Relaxed structures: WMoAl2N4

In WMoAl2N4, one N atom in 16 (next to 4 Al) was replaced by B, C or P. All runs used one cell of 32 atoms, in which the atoms and the lattice relaxed.

WMoAl2N4 (P3m1), relaxed in r2SCAN+SOC:
{"group": "P3m1", "cell": {"a": 3.025, "c": 11.228}, "sites": [["Al", "1b", "1/3", "2/3", 0.8248], ["Al", "1c", "2/3", "1/3", 0.0498], ["Mo", "1b", "1/3", "2/3", 0.3169], ["N", "1b", "1/3", "2/3", 0.4874], ["N", "1b", "1/3", "2/3", 0.994], ["N", "1c", "2/3", "1/3", 0.2184], ["N", "1c", "2/3", "1/3", 0.7718], ["W", "1c", "2/3", "1/3", 0.5869]]}

WMoAl2N4 (P3m1), relaxed in PBEsol0:
{"group": "P3m1", "cell": {"a": 2.996, "c": 11.143}, "sites": [["Al", "1b", "1/3", "2/3", 0.8245], ["Al", "1c", "2/3", "1/3", 0.0507], ["Mo", "1b", "1/3", "2/3", 0.3184], ["N", "1b", "1/3", "2/3", 0.487], ["N", "1b", "1/3", "2/3", 0.994], ["N", "1c", "2/3", "1/3", 0.2199], ["N", "1c", "2/3", "1/3", 0.77], ["W", "1c", "2/3", "1/3", 0.5856]]}

WMoAl2N4 (P3m1), relaxed in HSE06:
{"group": "P3m1", "cell": {"a": 3.013, "c": 11.186}, "sites": [["Al", "1b", "1/3", "2/3", 0.8244], ["Al", "1c", "2/3", "1/3", 0.0504], ["Mo", "1b", "1/3", "2/3", 0.318], ["N", "1b", "1/3", "2/3", 0.4869], ["N", "1b", "1/3", "2/3", 0.9941], ["N", "1c", "2/3", "1/3", 0.2198], ["N", "1c", "2/3", "1/3", 0.7706], ["W", "1c", "2/3", "1/3", 0.5857]]}

B substituting for N (next to 4 Al) in WMoAl2N4 (P3m1), 1 in 16, relaxed in r2SCAN:
{"group": "P3m1", "cell": {"a": 6.08, "c": 11.375}, "sites": [["Al", "1a", 0, 0, 0.1921], ["Al", "1c", "2/3", "1/3", 0.9507], ["Al", "3d", 0.0012, 0.5006, 0.1736], ["Al", "3d", 0.1707, 0.3415, 0.9416], ["B", "1a", 0, 0, 0.0179], ["Mo", "1a", 0, 0, 0.6718], ["Mo", "3d", 0.5016, 0.0033, 0.6828], ["N", "1a", 0, 0, 0.498], ["N", "1c", "2/3", "1/3", 0.2272], ["N", "1c", "2/3", "1/3", 0.7827], ["N", "3d", 0.0023, 0.5011, 0.0058], ["N", "3d", 0.1661, 0.3323, 0.7758], ["N", "3d", 0.1705, 0.341, 0.2394], ["N", "3d", 0.5101, 0.0202, 0.5141], ["W", "1c", "2/3", "1/3", 0.4101], ["W", "3d", 0.1803, 0.3607, 0.4168]]}

B substituting for N (next to 4 Al) in WMoAl2N4 (P3m1), 1 in 16, relaxed in r2SCAN+SOC:
{"group": "P3m1", "cell": {"a": 6.082, "c": 11.372}, "sites": [["Al", "1a", 0, 0, 0.1922], ["Al", "1c", "2/3", "1/3", 0.9507], ["Al", "3d", 0.001, 0.5005, 0.1737], ["Al", "3d", 0.1708, 0.3416, 0.9416], ["B", "1a", 0, 0, 0.0179], ["Mo", "1a", 0, 0, 0.6718], ["Mo", "3d", 0.5017, 0.0033, 0.6828], ["N", "1a", 0, 0, 0.4978], ["N", "1c", "2/3", "1/3", 0.2272], ["N", "1c", "2/3", "1/3", 0.7826], ["N", "3d", 0.0022, 0.5011, 0.0057], ["N", "3d", 0.1661, 0.3323, 0.7757], ["N", "3d", 0.1705, 0.341, 0.2394], ["N", "3d", 0.5099, 0.0198, 0.5141], ["W", "1c", "2/3", "1/3", 0.4105], ["W", "3d", 0.1804, 0.3608, 0.4167]]}

C substituting for N (next to 4 Al) in WMoAl2N4 (P3m1), 1 in 16, relaxed in r2SCAN:
{"group": "P3m1", "cell": {"a": 6.09, "c": 11.228}, "sites": [["Al", "1a", 0, 0, 0.1739], ["Al", "1c", "2/3", "1/3", 0.9532], ["Al", "3d", 0.001, 0.5005, 0.1735], ["Al", "3d", 0.1658, 0.3315, 0.9502], ["C", "1a", 0, 0, 0.0068], ["Mo", "1a", 0, 0, 0.6726], ["Mo", "3d", 0.0008, 0.5004, 0.6862], ["N", "1a", 0, 0, 0.497], ["N", "1c", "2/3", "1/3", 0.2281], ["N", "1c", "2/3", "1/3", 0.7819], ["N", "3d", 0.0023, 0.5012, 0.0059], ["N", "3d", 0.1647, 0.3294, 0.7778], ["N", "3d", 0.1669, 0.3337, 0.235], ["N", "3d", 0.5079, 0.0158, 0.5163], ["W", "1c", "2/3", "1/3", 0.4101], ["W", "3d", 0.1804, 0.3608, 0.4141]]}

C substituting for N (next to 4 Al) in WMoAl2N4 (P3m1), 1 in 16, relaxed in PBEsol:
{"group": "P3m1", "cell": {"a": 6.071, "c": 11.222}, "sites": [["Al", "1a", 0, 0, 0.1757], ["Al", "1c", "2/3", "1/3", 0.9523], ["Al", "3d", 0.0015, 0.5007, 0.1735], ["Al", "3d", 0.1659, 0.3318, 0.9489], ["C", "1a", 0, 0, 0.008], ["Mo", "1a", 0, 0, 0.6732], ["Mo", "3d", 0.5003, 0.0005, 0.6845], ["N", "1a", 0, 0, 0.4976], ["N", "1c", "2/3", "1/3", 0.2291], ["N", "1c", "2/3", "1/3", 0.7812], ["N", "3d", 0.0025, 0.5013, 0.0059], ["N", "3d", 0.1644, 0.3288, 0.7768], ["N", "3d", 0.1673, 0.3346, 0.2374], ["N", "3d", 0.5092, 0.0184, 0.5146], ["W", "1c", "2/3", "1/3", 0.41], ["W", "3d", 0.179, 0.358, 0.416]]}

C substituting for N (next to 4 Al) in WMoAl2N4 (P3m1), 1 in 16, relaxed in r2SCAN+SOC:
{"group": "P3m1", "cell": {"a": 6.091, "c": 11.227}, "sites": [["Al", "1a", 0, 0, 0.1739], ["Al", "1c", "2/3", "1/3", 0.9533], ["Al", "3d", 0.0009, 0.5004, 0.1735], ["Al", "3d", 0.1658, 0.3315, 0.9502], ["C", "1a", 0, 0, 0.0068], ["Mo", "1a", 0, 0, 0.6726], ["Mo", "3d", 0.0006, 0.5003, 0.6863], ["N", "1a", 0, 0, 0.4968], ["N", "1c", "2/3", "1/3", 0.2281], ["N", "1c", "2/3", "1/3", 0.7819], ["N", "3d", 0.0023, 0.5012, 0.0058], ["N", "3d", 0.1647, 0.3294, 0.7777], ["N", "3d", 0.1669, 0.3337, 0.2349], ["N", "3d", 0.5076, 0.0153, 0.5163], ["W", "1c", "2/3", "1/3", 0.4105], ["W", "3d", 0.1805, 0.361, 0.4139]]}

P substituting for N (next to 4 Al) in WMoAl2N4 (P3m1), 1 in 16, relaxed in r2SCAN:
{"group": "P3m1", "cell": {"a": 6.14, "c": 11.377}, "sites": [["Al", "1a", 0, 0, 0.2209], ["Al", "1c", "2/3", "1/3", 0.9482], ["Al", "3d", 0.0016, 0.5008, 0.1719], ["Al", "3d", 0.1806, 0.3612, 0.9385], ["Mo", "1a", 0, 0, 0.6883], ["Mo", "3d", 0.5037, 0.0075, 0.6764], ["N", "1a", 0, 0, 0.5202], ["N", "1c", "2/3", "1/3", 0.2257], ["N", "1c", "2/3", "1/3", 0.7798], ["N", "3d", 0.0017, 0.5009, 0.003], ["N", "3d", 0.1712, 0.3424, 0.7739], ["N", "3d", 0.1748, 0.3496, 0.2383], ["N", "3d", 0.5033, 0.0067, 0.5079], ["P", "1a", 0, 0, 0.023], ["W", "1c", "2/3", "1/3", 0.412], ["W", "3d", 0.1629, 0.3258, 0.4175]]}

P substituting for N (next to 4 Al) in WMoAl2N4 (P3m1), 1 in 16, relaxed in PBEsol:
{"group": "P3m1", "cell": {"a": 6.114, "c": 11.386}, "sites": [["Al", "1a", 0, 0, 0.2244], ["Al", "1c", "2/3", "1/3", 0.9467], ["Al", "3d", 0.0018, 0.5009, 0.1715], ["Al", "3d", 0.1798, 0.3597, 0.9372], ["Mo", "1a", 0, 0, 0.6859], ["Mo", "3d", 0.5032, 0.0065, 0.6756], ["N", "1a", 0, 0, 0.5182], ["N", "1c", "2/3", "1/3", 0.2276], ["N", "1c", "2/3", "1/3", 0.7782], ["N", "3d", 0.0013, 0.5006, 0.003], ["N", "3d", 0.1709, 0.3419, 0.7729], ["N", "3d", 0.1755, 0.351, 0.2405], ["N", "3d", 0.5047, 0.0094, 0.5074], ["P", "1a", 0, 0, 0.0267], ["W", "1c", "2/3", "1/3", 0.4113], ["W", "3d", 0.1642, 0.3283, 0.4189]]}

P substituting for N (next to 4 Al) in WMoAl2N4 (P3m1), 1 in 16, relaxed in r2SCAN+SOC:
{"group": "P3m1", "cell": {"a": 6.141, "c": 11.377}, "sites": [["Al", "1a", 0, 0, 0.2208], ["Al", "1c", "2/3", "1/3", 0.9482], ["Al", "3d", 0.0016, 0.5008, 0.1719], ["Al", "3d", 0.1806, 0.3612, 0.9385], ["Mo", "1a", 0, 0, 0.6883], ["Mo", "3d", 0.5036, 0.0073, 0.6765], ["N", "1a", 0, 0, 0.5202], ["N", "1c", "2/3", "1/3", 0.2257], ["N", "1c", "2/3", "1/3", 0.7797], ["N", "3d", 0.0017, 0.5009, 0.003], ["N", "3d", 0.1712, 0.3425, 0.7739], ["N", "3d", 0.1748, 0.3496, 0.2382], ["N", "3d", 0.5033, 0.0065, 0.5079], ["P", "1a", 0, 0, 0.0229], ["W", "1c", "2/3", "1/3", 0.412], ["W", "3d", 0.1629, 0.3258, 0.4175]]}

P substituting for N (next to 4 Al) in WMoAl2N4 (P3m1), 1 in 16, relaxed in PBEsol0:
{"group": "P3m1", "cell": {"a": 6.076, "c": 11.302}, "sites": [["Al", "1a", 0, 0, 0.2227], ["Al", "1c", "2/3", "1/3", 0.9473], ["Al", "3d", 0.0018, 0.5009, 0.1718], ["Al", "3d", 0.1801, 0.3601, 0.9374], ["Mo", "1a", 0, 0, 0.687], ["Mo", "3d", 0.5039, 0.0078, 0.6749], ["N", "1a", 0, 0, 0.5205], ["N", "1c", "2/3", "1/3", 0.2271], ["N", "1c", "2/3", "1/3", 0.7779], ["N", "3d", 0.0018, 0.5009, 0.0026], ["N", "3d", 0.1708, 0.3416, 0.7724], ["N", "3d", 0.1751, 0.3501, 0.2402], ["N", "3d", 0.5043, 0.0086, 0.5085], ["P", "1a", 0, 0, 0.0247], ["W", "1c", "2/3", "1/3", 0.4124], ["W", "3d", 0.1635, 0.327, 0.4191]]}

P substituting for N (next to 4 Al) in WMoAl2N4 (P3m1), 1 in 16, relaxed in HSE06:
{"group": "P3m1", "cell": {"a": 6.116, "c": 11.341}, "sites": [["Al", "1a", 0, 0, 0.2215], ["Al", "1c", "2/3", "1/3", 0.9477], ["Al", "3d", 0.0016, 0.5008, 0.1721], ["Al", "3d", 0.1804, 0.3609, 0.9377], ["Mo", "1a", 0, 0, 0.6875], ["Mo", "3d", 0.504, 0.008, 0.6753], ["N", "1a", 0, 0, 0.5206], ["N", "1c", "2/3", "1/3", 0.2266], ["N", "1c", "2/3", "1/3", 0.7783], ["N", "3d", 0.0018, 0.5009, 0.0027], ["N", "3d", 0.1709, 0.3418, 0.7726], ["N", "3d", 0.1748, 0.3495, 0.2394], ["N", "3d", 0.5039, 0.0078, 0.5086], ["P", "1a", 0, 0, 0.0234], ["W", "1c", "2/3", "1/3", 0.4128], ["W", "3d", 0.1634, 0.3267, 0.4187]]}
